Relaxed structures: SnNbVS6

Sheets with different numbers of layers were taken from layered SnNbVS6, stacked as in the bulk. Each sheet stands free in vacuum, and its atoms and in-plane lattice relaxed.

A sheet of SnNbVS6 (Cm), 1 layer, spin-polarized, relaxed in PBE+D3(BJ):
9
Lattice="9.2601 -0.0023 0 -0.6273 3.3526 0 0 0 16.0304" pbc="T T F"
S 4.716 2.617 6.484
S 2.074 0.388 6.602
S 7.741 1.448 6.617
V 5.825 1.09 7.979
Nb 2.906 2.279 7.991
Sn 8.593 3.343 8.124
S 6.424 2.937 9.411
S 4.036 0.755 9.526
S 0.849 1.894 9.529

A sheet of SnNbVS6 (Cm), 2 layers, spin-polarized, relaxed in PBE+D3(BJ):
18
Lattice="9.253 -0.0021 0 -0.6268 3.3498 0 0 0 21.6122" pbc="T T F"
S 4.716 2.616 6.498
S 2.089 0.391 6.583
S 7.697 1.44 6.59
V 5.797 1.085 8.02
Nb 2.906 2.277 8.005
Sn 8.581 3.339 8.044
S 6.437 2.938 9.403
S 4.016 0.751 9.543
S 0.833 1.889 9.475
S 1.999 0.374 12.066
S 7.985 1.494 12.197
S 4.4 2.557 12.234
V 2.475 2.197 13.543
Nb 0.199 0.037 13.573
Sn 5.884 1.101 13.748
S 3.7 0.692 14.992
S 0.707 1.866 15.113
S 6.785 3.003 15.137
